Relaxed structures: CsLaNF

In CsLaNF, one N atom in 7 was replaced by C, O or S. All runs used one cell of 28 atoms, in which the atoms and the lattice relaxed.

C substituting for N in CsLaNF (R3m), 1 in 7, spin-polarized, relaxed in PBE (Quantum ESPRESSO):
{"group": "R3", "cell": {"a": 10.245, "c": 21.558}, "sites": [["C", "3a", 0, 0, 0.7994], ["Cs", "3a", 0, 0, 0.5721], ["Cs", "9b", 0.0455, 0.2369, 0.2365], ["Cs", "9b", 0.1392, 0.7153, 0.5735], ["F", "3a", 0, 0, 0.3382], ["F", "9b", 0.0477, 0.2397, 0.0046], ["F", "9b", 0.1463, 0.7223, 0.3384], ["La", "3a", 0, 0, 0.082], ["La", "9b", 0.0477, 0.2438, 0.7498], ["La", "9b", 0.1411, 0.7113, 0.0832], ["N", "9b", 0.0442, 0.2362, 0.4591], ["N", "9b", 0.1439, 0.7138, 0.791]]}

O substituting for N in CsLaNF (R3m), 1 in 7, spin-polarized, relaxed in PBE (Quantum ESPRESSO):
{"group": "R3", "cell": {"a": 10.2, "c": 21.486}, "sites": [["Cs", "3a", 0, 0, 0.5706], ["Cs", "9b", 0.0488, 0.2382, 0.2375], ["Cs", "9b", 0.1424, 0.7132, 0.5709], ["F", "3a", 0, 0, 0.341], ["F", "9b", 0.0418, 0.2383, 0.0079], ["F", "9b", 0.1418, 0.7112, 0.34], ["La", "3a", 0, 0, 0.0834], ["La", "9b", 0.0488, 0.2437, 0.7485], ["La", "9b", 0.1423, 0.7131, 0.0831], ["N", "9b", 0.048, 0.2409, 0.4583], ["N", "9b", 0.1438, 0.718, 0.7916], ["O", "3a", 0, 0, 0.7914]]}

S substituting for N in CsLaNF (R3m), 1 in 7, spin-polarized, relaxed in PBE (Quantum ESPRESSO):
{"group": "R3", "cell": {"a": 10.37, "c": 21.687}, "sites": [["Cs", "3a", 0, 0, 0.8584], ["Cs", "9b", 0.0502, 0.7957, 0.5162], ["Cs", "9b", 0.1424, 0.432, 0.8616], ["F", "3a", 0, 0, 0.0869], ["F", "9b", 0.0599, 0.8207, 0.7533], ["F", "9b", 0.1362, 0.4196, 0.0901], ["La", "3a", 0, 0, 0.3496], ["La", "9b", 0.0386, 0.8043, 0.0122], ["La", "9b", 0.1215, 0.4061, 0.3491], ["N", "9b", 0.0498, 0.8142, 0.3093], ["N", "9b", 0.1367, 0.4328, 0.6384], ["S", "3a", 0, 0, 0.6145]]}
